Li2SnO2 (P-3m1)

Li2SnO2 was derived from Li2MnO2 (P-3m1) by replacing Mn by Sn.

How was it computed?
PBEsol: plane-wave DFT (VASP), gave the structure
mBJ: DFT with a model potential (VASP), at the PBEsol geometry
CHGNet 0.3.0: machine-learned potential, relaxed for itself
LDA: plane-wave DFT (GPAW), relaxed for itself

Computing times, on virtual CPUs of a shared server
Method | k-points | One run
PBEsol (VASP) | 14×14×7 | not given
LDA (GPAW) | 14×14×7 | 2.8 min on 2 CPUs
mBJ (VASP) | 14×14×7 | not given
CHGNet 0.3.0 | n/a | under 1 s on 1 CPU
One run is the wall time to compute the 5-atom cell from scratch, at fixed geometry with those k-points, plus any analysis of its bands, orbitals and charges, which differs between methods.

A machine-learned potential finds that this structure, once disturbed, distorts and gains at least 185 meV per atom.

Where are the atoms?
data_Li2SnO2
_symmetry_space_group_name_H-M 'P-3m1'
_symmetry_Int_Tables_number 164
_cell_length_a 3.353
_cell_length_b 3.353
_cell_length_c 5.873
_cell_angle_alpha 90
_cell_angle_beta 90
_cell_angle_gamma 120
loop_
_atom_site_label
_atom_site_fract_x
_atom_site_fract_y
_atom_site_fract_z
Li1 0.6667 0.3333 0.38
O1 0.3333 0.6667 0.2821
Sn1 0 0 0

What does the calculation predict?
Property | Method and value
Band gap (eV) | PBEsol gives 0.76, mBJ gives 1.29, LDA gives 0.73
Formation energy (eV/atom) | PBEsol gives −1.461
Volume per atom (Å³) | PBEsol gives 11.43, CHGNet 0.3.0 gives 11.53, LDA gives 11.13
Bulk modulus (GPa) | CHGNet 0.3.0 gives 82
Harmonic-mean electron mass (m_e) | PBEsol gives 0.523, mBJ gives 0.602
Harmonic-mean hole mass (m_e) | PBEsol gives 0.92, mBJ gives 1.15

In PBEsol the gap is indirect; the valence edge is mainly O p and Sn s; the conduction edge is mainly O p and Sn p.

What is known of its stability?
At 0 K, CHGNet 0.3.0 finds it unstable, with imaginary vibration in a supercell of 20 atoms (down to 58i cm⁻¹).